Relaxed structures: SrPd2SiP

In SrPd2SiP, every P atom was replaced by As or Sb. Each began in the structure of SrPd2SiP, and the atoms and the lattice relaxed within its symmetry.

SrPd2SiP (I4mm), relaxed in LDA (VASP):
{"group": "I4mm", "cell": {"a": 4.195, "c": 9.757}, "sites": [["P", "2a", 0, 0, 0.386], ["Pd", "4b", 0, 0.5, 0.2509], ["Si", "2a", 0, 0, 0.6228], ["Sr", "2a", 0, 0, 0.9985]]}

SrPd2SiP (I4mm), relaxed in MS1 (VASP):
{"group": "I4mm", "cell": {"a": 4.258, "c": 9.872}, "sites": [["P", "2a", 0, 0, 0.3876], ["Pd", "4b", 0, 0.5, 0.2494], ["Si", "2a", 0, 0, 0.6244], ["Sr", "2a", 0, 0, 0.9981]]}

SrPd2SiP (I4mm), relaxed in HSE12 (our DFT code):
{"group": "I4mm", "cell": {"a": 4.249, "c": 9.863}, "sites": [["P", "2a", 0, 0, 0.3905], ["Pd", "4b", 0, 0.5, 0.2497], ["Si", "2a", 0, 0, 0.6212], ["Sr", "2a", 0, 0, 0.998]]}

SrPd2SiP (I4mm), relaxed in rev-vdW-DF2 (CP2K):
{"group": "I4mm", "cell": {"a": 4.279, "c": 9.916}, "sites": [["P", "2a", 0, 0, 0.3882], ["Pd", "4b", 0, 0.5, 0.2497], ["Si", "2a", 0, 0, 0.6231], ["Sr", "2a", 0, 0, 0.9984]]}

SrPd2SiAs (I4mm), relaxed in r2SCAN+SOC (our DFT code):
{"group": "I4mm", "cell": {"a": 4.321, "c": 10.177}, "sites": [["As", "2a", 0, 0, 0.3898], ["Pd", "4b", 0, 0.5, 0.2446], ["Si", "2a", 0, 0, 0.6312], ["Sr", "2a", 0, 0, 0.9989]]}

SrPd2SiAs (I4mm), relaxed in MS1 (VASP):
{"group": "I4mm", "cell": {"a": 4.333, "c": 10.09}, "sites": [["As", "2a", 0, 0, 0.384], ["Pd", "4b", 0, 0.5, 0.2462], ["Si", "2a", 0, 0, 0.6331], ["Sr", "2a", 0, 0, 0.9996]]}

SrPd2SiAs (I4mm), relaxed in HSE12 (our DFT code):
{"group": "I4mm", "cell": {"a": 4.329, "c": 10.058}, "sites": [["As", "2a", 0, 0, 0.3888], ["Pd", "4b", 0, 0.5, 0.2454], ["Si", "2a", 0, 0, 0.6306], ["Sr", "2a", 0, 0, 0.9989]]}

SrPd2SiAs (I4mm), relaxed in rev-vdW-DF2 (CP2K):
{"group": "I4mm", "cell": {"a": 4.349, "c": 10.222}, "sites": [["As", "2a", 0, 0, 0.3894], ["Pd", "4b", 0, 0.5, 0.2441], ["Si", "2a", 0, 0, 0.632], ["Sr", "2a", 0, 0, 0.9994]]}

SrPd2SiSb (I4mm), relaxed in PBEsol (our DFT code):
{"group": "I4mm", "cell": {"a": 4.418, "c": 10.444}, "sites": [["Pd", "4b", 0, 0.5, 0.2398], ["Sb", "2a", 0, 0, 0.384], ["Si", "2a", 0, 0, 0.6408], ["Sr", "2a", 0, 0, 0.0047]]}

SrPd2SiSb (I4mm), relaxed in LDA (VASP):
{"group": "I4mm", "cell": {"a": 4.387, "c": 10.373}, "sites": [["Pd", "4b", 0, 0.5, 0.2399], ["Sb", "2a", 0, 0, 0.3838], ["Si", "2a", 0, 0, 0.6407], ["Sr", "2a", 0, 0, 0.0048]]}

SrPd2SiSb (I4mm), relaxed in r2SCAN+SOC (our DFT code):
{"group": "I4mm", "cell": {"a": 4.453, "c": 10.547}, "sites": [["Pd", "4b", 0, 0.5, 0.2395], ["Sb", "2a", 0, 0, 0.384], ["Si", "2a", 0, 0, 0.6408], ["Sr", "2a", 0, 0, 0.0052]]}

SrPd2SiSb (I4mm), relaxed in MS1 (VASP):
{"group": "I4mm", "cell": {"a": 4.467, "c": 10.447}, "sites": [["Pd", "4b", 0, 0.5, 0.2407], ["Sb", "2a", 0, 0, 0.38], ["Si", "2a", 0, 0, 0.6434], ["Sr", "2a", 0, 0, 0.0042]]}

SrPd2SiSb (I4mm), relaxed in HSE06 (our DFT code):
{"group": "I4mm", "cell": {"a": 4.479, "c": 10.392}, "sites": [["Pd", "4b", 0, 0.5, 0.2402], ["Sb", "2a", 0, 0, 0.3828], ["Si", "2a", 0, 0, 0.6422], ["Sr", "2a", 0, 0, 0.0038]]}

SrPd2SiSb (I4mm), relaxed in HSE12 (our DFT code):
{"group": "I4mm", "cell": {"a": 4.481, "c": 10.343}, "sites": [["Pd", "4b", 0, 0.5, 0.2403], ["Sb", "2a", 0, 0, 0.3825], ["Si", "2a", 0, 0, 0.6422], ["Sr", "2a", 0, 0, 0.0037]]}

SrPd2SiSb (I4mm), relaxed in rev-vdW-DF2 (CP2K):
{"group": "I4mm", "cell": {"a": 4.481, "c": 10.644}, "sites": [["Pd", "4b", 0, 0.5, 0.2375], ["Sb", "2a", 0, 0, 0.3864], ["Si", "2a", 0, 0, 0.642], ["Sr", "2a", 0, 0, 0.0057]]}

SrPd2SiAs (I4mm), held on the lattice of SrPd2SiP, relaxed in r2SCAN (our DFT code):
{"group": "I4mm", "cell": {"a": 4.26, "c": 9.904}, "sites": [["As", "2a", 0, 0, 0.39], ["Pd", "4b", 0, 0.5, 0.2453], ["Si", "2a", 0, 0, 0.6296], ["Sr", "2a", 0, 0, 0.999]]}

SrPd2SiAs (I4mm), held on the lattice of SrPd2SiP, relaxed in PBEsol (our DFT code):
{"group": "I4mm", "cell": {"a": 4.222, "c": 9.817}, "sites": [["As", "2a", 0, 0, 0.3883], ["Pd", "4b", 0, 0.5, 0.2461], ["Si", "2a", 0, 0, 0.6294], ["Sr", "2a", 0, 0, 0.9992]]}

SrPd2SiAs (I4mm), held on the lattice of SrPd2SiP, relaxed in LDA (VASP):
{"group": "I4mm", "cell": {"a": 4.195, "c": 9.758}, "sites": [["As", "2a", 0, 0, 0.388], ["Pd", "4b", 0, 0.5, 0.2463], ["Si", "2a", 0, 0, 0.6293], ["Sr", "2a", 0, 0, 0.9992]]}

SrPd2SiAs (I4mm), held on the lattice of SrPd2SiP, relaxed in r2SCAN+SOC (our DFT code):
{"group": "I4mm", "cell": {"a": 4.257, "c": 9.912}, "sites": [["As", "2a", 0, 0, 0.3901], ["Pd", "4b", 0, 0.5, 0.2452], ["Si", "2a", 0, 0, 0.6296], ["Sr", "2a", 0, 0, 0.9989]]}

SrPd2SiAs (I4mm), held on the lattice of SrPd2SiP, relaxed in MS1 (VASP):
{"group": "I4mm", "cell": {"a": 4.258, "c": 9.872}, "sites": [["As", "2a", 0, 0, 0.3861], ["Pd", "4b", 0, 0.5, 0.2465], ["Si", "2a", 0, 0, 0.6307], ["Sr", "2a", 0, 0, 0.9994]]}

SrPd2SiAs (I4mm), held on the lattice of SrPd2SiP, relaxed in HSE06 (our DFT code):
{"group": "I4mm", "cell": {"a": 4.256, "c": 9.866}, "sites": [["As", "2a", 0, 0, 0.3892], ["Pd", "4b", 0, 0.5, 0.2458], ["Si", "2a", 0, 0, 0.6292], ["Sr", "2a", 0, 0, 0.9991]]}

SrPd2SiAs (I4mm), held on the lattice of SrPd2SiP, relaxed in HSE12 (our DFT code):
{"group": "I4mm", "cell": {"a": 4.248, "c": 9.863}, "sites": [["As", "2a", 0, 0, 0.3896], ["Pd", "4b", 0, 0.5, 0.2458], ["Si", "2a", 0, 0, 0.6288], ["Sr", "2a", 0, 0, 0.999]]}

SrPd2SiAs (I4mm), held on the lattice of SrPd2SiP, relaxed in rev-vdW-DF2 (CP2K):
{"group": "I4mm", "cell": {"a": 4.279, "c": 9.917}, "sites": [["As", "2a", 0, 0, 0.39], ["Pd", "4b", 0, 0.5, 0.2449], ["Si", "2a", 0, 0, 0.6301], ["Sr", "2a", 0, 0, 0.9993]]}
